Relaxed structures: ZnCd3Te4

In ZnCd3Te4, a fraction x of the Te atoms was replaced by Se. Every composition used one cell of 8 atoms with 4 of these sites, and the atoms and the lattice relaxed.

ZnCd3Se4 (P-43m), relaxed in LDA:
{"group": "P-43m", "cell": {"a": 5.895}, "sites": [["Cd", "3c", 0, 0.5, 0.5], ["Se", "4e", 0.2379, 0.2379, 0.7621], ["Zn", "1a", 0, 0, 0]]}
